Crystal record: Eu12Fe6Au (Im-3)

The starting structure is that of Sm12Co6In (Im-3), with Sm replaced by Eu, Co replaced by Fe, and In replaced by Au.

VASP relaxed the atoms and the lattice in PBE+U, with PBE PAW potentials (Fe_pv, Eu, Au), a 520 eV cutoff, Gaussian smearing of 0.1 eV, U = 6 eV on Eu f and 4×4×4 k-points along the computed cell's own vectors. The spins are collinear and spin–orbit coupling is left out, so no moment has an orbital part. An atom's moment is the part within a sphere round it, so the atoms' moments needn't add up to the cell's. In a test, such moments on V to Ni lay typically 0.2 to 0.4 μB from measured ordered moments. In a test, a search of spin orders like the one below ended with antiparallel spins for three in four known antiferromagnets, and with parallel ones for seven in eight ferromagnets.

Computing times, on virtual CPUs of a shared Intel Xeon server
Method | k-points | Work | Runs | Total CPU time
PBE+U (VASP) | 4×4×4 | 1 cell of 19 atoms, relaxed | 5 | 30 h
A total includes any relaxation, mostly from another method's geometry, and further runs for band edges, spin states, other properties or references, whose cells and meshes can differ.

The PBE+U formation energy is against the pure elements, each relaxed by the same method, and has no fitted corrections. In a test on known compounds, such values lay typically 0.05 eV per atom from measured enthalpies, and over 0.18 in one case of ten.

Net spin moment of the 19-atom cell: PBE+U gives 74.58 μB
Formation energy: PBE+U gives 0.208 eV/atom
Volume: PBE+U gives 30.51 Å³ per atom

In PBE+U the state given has antiparallel spins that don't cancel, and no gap or one of under 0.1 eV. Its spins started with sizes of 3 μB on Fe and 7 μB on Eu. The crystal was first relaxed from a start with the spin of Eu opposed to those of the 3d metals, and one other pattern of signs was then tried at that geometry. The first state is the one given. The other had parallel spins, with a net moment of 100.14 μB for this cell, and lay 78 meV per atom of Eu or Fe above it. An order that wasn't tried may lie lower. The relaxation kept the symmetry of the atoms and their starting spins. Any distortions of under 0.02 Å were then averaged out.

As the formation energy is positive, the crystal is unstable against its elements in this method.

The crystal is cubic (Im-3). Its 19-atom cell in fractional coordinates:
a, b, c = 9.098, 9.098, 9.098 Å; α, β, γ = 109.47°, 109.47°, 109.47°
Fe 0.8966 0.3966 0.5
Fe 0.1034 0.6034 0.5
Fe 0.3966 0.5 0.8966
Fe 0.6034 0.5 0.1034
Fe 0.5 0.8966 0.3966
Fe 0.5 0.1034 0.6034
Eu 0.813 0.7039 0.5169
Eu 0.187 0.2961 0.4831
Eu 0.187 0.7039 0.891
Eu 0.813 0.2961 0.109
Eu 0.7039 0.5169 0.813
Eu 0.2961 0.4831 0.187
Eu 0.7039 0.891 0.187
Eu 0.2961 0.109 0.813
Eu 0.5169 0.813 0.7039
Eu 0.4831 0.187 0.2961
Eu 0.109 0.813 0.2961
Eu 0.891 0.187 0.7039
Au 0 0 0

Spin moments in μB, in the same order of atoms:
PBE+U: −2.44 −2.44 −2.44 −2.44 −2.44 −2.44 6.83 6.83 6.83 6.83 6.83 6.83 6.83 6.83 6.83 6.83 6.83 6.83 −0.01